CaSrP2Te3Se3 (P1)

CaSrP2Te3Se3 was built from CaMgP2Se6 (R3) by replacing 50% of the Se by Te in an ordered pattern, then replacing Mg by Sr.

Method
HSE06+D3: hybrid DFT (VASP), gave the structure
r2SCAN+D3(BJ): meta-GGA DFT (VASP), relaxed for itself
PET-MAD-S 1.6+D3(BJ): machine-learned potential, relaxed for itself

Computing times, on virtual CPUs of a shared Intel Xeon server
Method | k-points | One run
HSE06+D3 (VASP) | 3×3×3 | not given
r2SCAN+D3(BJ) (VASP) | 4×4×4 | not given
TASK (GPAW) | 4×4×4 | 4.2 min on 6 CPUs
M06-SX (VASP) | 2×2×2 | not given
PET-MAD-S 1.6+D3(BJ) | n/a | under 1 s on 1 CPU
One run is the wall time to compute the 10-atom cell from scratch, at fixed geometry with those k-points, plus any analysis of its bands, orbitals and charges, which differs between methods. Semilocal runs correct the energies, forces and stresses of HSE06+D3 (VASP) for a coarse k-mesh, and a single run's time leaves them out.

Spin-orbit coupling is left out of the properties listed below, though the crystal holds Te. The formation energy's elemental references include orthorhombic P. HSE06+D3 (VASP): In tests on layered crystals, this functional mostly had a layer's own lattice within 1%, but put the layers 2 to 3% too far apart. The HSE06+D3 k-mesh is coarse, which can put its gap about 0.05 eV off.

Structure
data_CaSrP2Te3Se3
_symmetry_space_group_name_H-M 'P1'
_symmetry_Int_Tables_number 1
_cell_length_a 7.057
_cell_length_b 7.189
_cell_length_c 8.126
_cell_angle_alpha 65.12
_cell_angle_beta 89.75
_cell_angle_gamma 61.02
loop_
_atom_site_label
_atom_site_fract_x
_atom_site_fract_y
_atom_site_fract_z
Sr1 0.6568 0.7026 0.9186
P1 0.3781 0.2519 0.1491
P2 0.2713 0.4363 0.8359
Ca1 0.0139 0.9536 0.0783
Te1 0.4783 0.8354 0.2688
Se1 0.0907 0.4555 0.2407
Se2 0.676 0.2477 0.2323
Te2 0.1519 0.8571 0.727
Te3 0.5988 0.2366 0.73
Se3 0.9998 0.3922 0.766

Stability
At 0 K, PET-MAD-S 1.6+D3(BJ) finds no imaginary vibration in a supercell of 80 atoms.

Properties
Property | Method and value
Band gap (eV) | HSE06+D3 gives 2.59, r2SCAN+D3(BJ) gives 2.04
Formation energy (eV/atom) | r2SCAN+D3(BJ) gives −0.860, PET-MAD-S 1.6+D3(BJ) gives −0.872
Volume per atom (Å³) | HSE06+D3 gives 31.66, r2SCAN+D3(BJ) gives 30.94, PET-MAD-S 1.6+D3(BJ) gives 30.41
Bulk modulus (GPa) | PET-MAD-S 1.6+D3(BJ) gives 25

In HSE06+D3 the gap is indirect.